Monoclinic Mg15Rh3CuHg2 from first principles

This crystal was modelled from Mg5RhAg (P4/mmm) by replacing Ag by Cu, then replacing 66.7% of the Cu by Hg in an ordered pattern.

PBEsol: plane-wave DFT, gave the structure
HSE06: hybrid DFT, relaxed for itself
PET-OMAD-S: machine-learned potential, relaxed for itself
r2SCAN: meta-GGA DFT, relaxed for itself

Computing times, on virtual CPUs of a shared AMD EPYC server
Method | k-points | One run
PBEsol | 6×6×4 | 88 s on 2 CPUs
r2SCAN | 6×6×4 | 1.9 min on 2 CPUs
HSE06 | 6×6×4 | 1.9 min on 16 CPUs
PET-OMAD-S | n/a | under 1 s on 1 CPU
One run is the wall time to compute the 21-atom cell from scratch, at fixed geometry with those k-points, plus any analysis of its bands, orbitals and charges, which differs between methods.

HSE06 tends to make a metal's bands too wide and its moments too large, so a GGA is often nearer to measurement. The density of states is a broadened average over interpolated bands, and can be 20% or more from the value at the Fermi level itself.

data_Mg15Rh3CuHg2
_symmetry_space_group_name_H-M 'C2/m'
_symmetry_Int_Tables_number 12
_cell_length_a 14.76
_cell_length_b 6.41
_cell_length_c 9.24
_cell_angle_alpha 90
_cell_angle_beta 110.2
_cell_angle_gamma 90
loop_
_atom_site_label
_atom_site_fract_x
_atom_site_fract_y
_atom_site_fract_z
Mg1 0.3326 0 0.1646
Mg2 0 0 0.5
Mg3 0.1513 0.2486 0.0985
Mg4 0.0129 0.258 0.2447
Mg5 0.3237 0.2414 0.4333
Rh1 0.1654 0 0.3358
Rh2 0 0.5 0
Hg1 0.8328 0 0.1664
Cu1 0 0.5 0.5

At 0 K, r2SCAN finds no imaginary vibration at the zone centre.

Formation energy (eV/atom): PBEsol gives −0.197, HSE06 gives −0.261, PET-OMAD-S gives −0.206, r2SCAN gives −0.211
Volume per atom (Å³): PBEsol gives 19.54, HSE06 gives 19.92, PET-OMAD-S gives 19.51, r2SCAN gives 19.67
Bulk modulus (GPa): PET-OMAD-S gives 55, r2SCAN gives 59
Density of states within 0.4 eV of E_F (states/eV per atom): PBEsol gives 0.43, HSE06 gives 0.38, r2SCAN gives 0.41

It has no band gap in PBEsol. It has none in HSE06 either.